Relaxed structures: Ga2AlP2As

One point defect at a time was put into Ga2AlP2As: Ga vacancy (next to 2 As and 2 P); P-on-As antisite; Al interstitial. The perfect cell has 36 atoms. Its lattice was held, and the atoms relaxed.

A neutral Ga vacancy (next to 2 As and 2 P) in Ga2AlP2As (Cm), 36-atom cell, relaxed in PBEsol (VASP):
35
Lattice="-4.1205 -5.8602 -4.992 -4.1205 5.8602 -4.992 4.7015 0 -9.9778" pbc="T T T"
P -2.365 0 -17.885
Al -2.957 -1.929 -16.628
Al -2.957 1.929 -16.628
Ga -5.809 0 -14.954
Ga 0.593 -1.937 -14.939
Ga 0.593 1.937 -14.939
As -1.813 -1.711 -14.423
As -1.813 1.711 -14.423
Ga -2.381 -3.826 -13.257
Ga -2.381 3.826 -13.257
P 1.76 -1.963 -12.868
P -4.608 0 -12.947
P 1.76 1.963 -12.868
Al 1.087 0 -11.697
P -1.248 0 -11.398
P -1.176 -3.906 -11.223
P -1.176 3.906 -11.223
Ga -1.692 -1.897 -10.058
Ga -1.692 1.897 -10.058
Ga -8.188 0 -9.991
As -4.108 -1.952 -9.59
As 2.34 0 -9.561
As -4.108 1.952 -9.59
Ga -4.731 -3.896 -8.257
Ga -4.728 0 -8.262
Ga -4.731 3.896 -8.257
P -0.603 -1.954 -7.931
P -0.603 1.954 -7.931
Al -1.196 -3.945 -6.754
Al -1.196 3.945 -6.754
Al -1.202 0 -6.724
P -3.54 -3.9 -6.221
P -3.524 0 -6.219
P -3.54 3.9 -6.221
As -0.001 0 -4.572

A neutral P-on-As antisite in Ga2AlP2As (Cm), 36-atom cell, relaxed in PBEsol (VASP):
36
Lattice="-4.1205 -5.8602 -4.992 -4.1205 5.8602 -4.992 4.7015 0 -9.9778" pbc="T T T"
P -2.366 0.009 -17.871
Al -2.947 1.953 -16.629
Ga -5.835 -0.004 -14.99
Ga 0.579 1.953 -14.967
As -1.769 -1.945 -14.555
P -1.768 1.953 -14.551
Ga -2.369 0.048 -13.283
Ga -2.369 3.859 -13.283
Ga -2.373 -3.907 -13.239
P 1.754 -1.962 -12.879
P -4.711 0.002 -12.912
P 1.735 1.953 -12.903
Al 1.139 0.001 -11.697
Al 1.139 3.906 -11.697
P -1.162 -3.907 -11.214
P -1.183 0.008 -11.237
P -1.183 3.899 -11.237
Ga -1.714 -1.95 -9.998
Ga -8.18 0.007 -9.981
Ga -1.708 1.953 -9.989
As -4.122 -1.951 -9.569
As 2.352 -0.009 -9.563
As -4.121 1.953 -9.569
Ga -4.734 -0.001 -8.252
Ga -4.734 3.908 -8.252
P -0.591 -1.955 -7.92
P -0.594 1.953 -7.906
Al -1.216 -3.907 -6.718
Al -1.214 -0.001 -6.71
Al -1.214 3.908 -6.71
P -3.535 -3.907 -6.236
P -3.537 0.003 -6.219
P -3.537 3.904 -6.219
Ga -4.059 -1.96 -4.989
As -0.002 -0.002 -4.577
Ga -0.626 1.953 -3.273

A neutral Al interstitial in Ga2AlP2As (Cm), 36-atom cell, relaxed in PBEsol (VASP):
37
Lattice="-4.1205 -5.8602 -4.992 -4.1205 5.8602 -4.992 4.7015 0 -9.9778" pbc="T T T"
P -2.391 -0.004 -17.81
Al -1.207 3.907 -15.725
Ga -5.851 0 -14.921
As -1.815 -1.953 -14.511
As -1.833 1.863 -14.438
Ga -2.457 -3.794 -13.075
Ga -2.457 -0.113 -13.075
P 1.698 -1.953 -12.881
P -4.78 -0.007 -12.834
P 1.73 1.957 -12.818
Al 1.075 -3.934 -11.65
Al -5.305 -1.953 -11.633
Al 1.075 0.027 -11.65
Al 1.093 3.907 -11.639
P -1.205 -3.885 -11.109
P -1.205 -0.022 -11.109
P -1.204 3.907 -11.139
Ga -1.729 -1.953 -9.866
Ga -8.157 0.078 -9.911
Ga -1.731 1.953 -9.929
As -4.143 -1.953 -9.487
As -4.138 1.918 -9.543
As 2.288 0.091 -9.446
Ga -4.767 0.007 -8.199
Ga 1.664 -1.953 -8.11
P -0.644 -1.953 -7.798
P -0.66 1.96 -7.842
Al -1.247 -3.918 -6.656
Al -1.247 0.011 -6.656
P -3.553 -3.896 -6.204
P -3.553 -0.011 -6.204
P -3.54 3.907 -6.18
Ga -4.13 -1.953 -5.022
Ga -4.037 1.875 -4.919
As -0.018 0.035 -4.551
Ga -0.597 -1.953 -3.33
Ga -0.647 1.947 -3.207
